Crystal record: PtLi3Sn4 (P2/m)

This crystal was derived from PtCu3Sn4 (P2/m; itself made from SnCu by substitution) by replacing Cu by Li.

How was it computed?
Structure relaxed by PBEsol in the program GPAW. Relaxed separately: the machine-learned potential PET-OMAD-S.

Computing times, on virtual CPUs of a shared server
Method | k-points | One run
PBEsol (GPAW) | 7×9×5 | 2.3 min on 4 CPUs
PET-OMAD-S | n/a | under 1 s on 1 CPU
One run is the wall time to compute the 8-atom cell from scratch, at fixed geometry with those k-points, plus any analysis of its bands, orbitals and charges, which differs between methods.

A machine-learned potential finds that this structure, once disturbed, distorts and gains at least 70 meV per atom. The density of states is a broadened average over interpolated bands, and can be 20% or more from the value at the Fermi level itself.

Where are the atoms?
The crystal is monoclinic (P2/m). Its primitive cell in fractional coordinates:
a, b, c = 5.312, 4.424, 7.264 Å; α, β, γ = 90°, 92.24°, 90°
Li 0 0 0
Li 0.5 0 0
Li 0 0.5 0.5
Sn 0.6985 0.5 0.844
Sn 0.3015 0.5 0.156
Sn 0.7147 0 0.3533
Sn 0.2853 0 0.6467
Pt 0.5 0.5 0.5

What does the calculation predict?
Property | Method and value
Formation energy (eV/atom) | PBEsol gives −0.285, PET-OMAD-S gives −0.292
Volume per atom (Å³) | PBEsol gives 21.32, PET-OMAD-S gives 20.60
Density of states at E_F (states/eV per atom) | PBEsol gives 0.40

It has no band gap in PBEsol.

What is known of its stability?
At 0 K, PET-OMAD-S finds it unstable against strain.